Relaxed structures: TiTaAl2

Hydrostatic pressure was applied to TiTaAl2. The atoms and the lattice relaxed at each pressure.

TiTaAl2 (Pmmm), at 1.5 GPa, relaxed in PBEsol (VASP):
{"group": "Pmmm", "cell": {"a": 2.804, "b": 4.056, "c": 5.583}, "sites": [["Al", "2q", 0, 0, 0.252], ["Ta", "1f", 0.5, 0.5, 0], ["Ti", "1h", 0.5, 0.5, 0.5]]}

TiTaAl2 (Pmmm), at 3 GPa, relaxed in PBEsol (VASP):
{"group": "Pmmm", "cell": {"a": 2.796, "b": 4.039, "c": 5.567}, "sites": [["Al", "2q", 0, 0, 0.2523], ["Ta", "1f", 0.5, 0.5, 0], ["Ti", "1h", 0.5, 0.5, 0.5]]}

TiTaAl2 (Pmmm), at 6 GPa, relaxed in PBEsol (VASP):
{"group": "Pmmm", "cell": {"a": 2.779, "b": 4.013, "c": 5.533}, "sites": [["Al", "2q", 0, 0, 0.2527], ["Ta", "1f", 0.5, 0.5, 0], ["Ti", "1h", 0.5, 0.5, 0.5]]}
